Relaxed structures: MoN

Biaxial strain was applied to MoN in the (0001) plane. Positive strain is tensile. The atoms and the rest of the lattice relaxed, so that the only stress is the imposed one.

MoN (P63/mmc), -1.6% biaxial strain in the (0001) plane, relaxed in PBE (Quantum ESPRESSO):
{"group": "P6_3/mmc", "cell": {"a": 2.812, "c": 11.494}, "sites": [["Mo", "2a", 0, 0, 0], ["Mo", "2b", 0, 0, 0.25], ["N", "4f", "1/3", "2/3", 0.1293]]}

MoN (P63/mmc), -0.8% biaxial strain in the (0001) plane, relaxed in PBE (Quantum ESPRESSO):
{"group": "P6_3/mmc", "cell": {"a": 2.835, "c": 11.442}, "sites": [["Mo", "2a", 0, 0, 0], ["Mo", "2b", 0, 0, 0.25], ["N", "4f", "1/3", "2/3", 0.1293]]}

MoN (P63/mmc), +0.8% biaxial strain in the (0001) plane, relaxed in PBE (Quantum ESPRESSO):
{"group": "P6_3/mmc", "cell": {"a": 2.881, "c": 11.342}, "sites": [["Mo", "2a", 0, 0, 0], ["Mo", "2b", 0, 0, 0.25], ["N", "4f", "1/3", "2/3", 0.1291]]}

MoN (P63/mmc), +1.6% biaxial strain in the (0001) plane, relaxed in PBE (Quantum ESPRESSO):
{"group": "P6_3/mmc", "cell": {"a": 2.904, "c": 11.293}, "sites": [["Mo", "2a", 0, 0, 0], ["Mo", "2b", 0, 0, 0.25], ["N", "4f", "1/3", "2/3", 0.1291]]}

MoN (P63/mmc), +1.6% biaxial strain in the (0001) plane, other dimensions held, relaxed in PBE (Quantum ESPRESSO):
{"group": "P6_3/mmc", "cell": {"a": 2.904, "c": 11.392}, "sites": [["Mo", "2a", 0, 0, 0], ["Mo", "2b", 0, 0, 0.25], ["N", "4f", "1/3", "2/3", 0.1293]]}
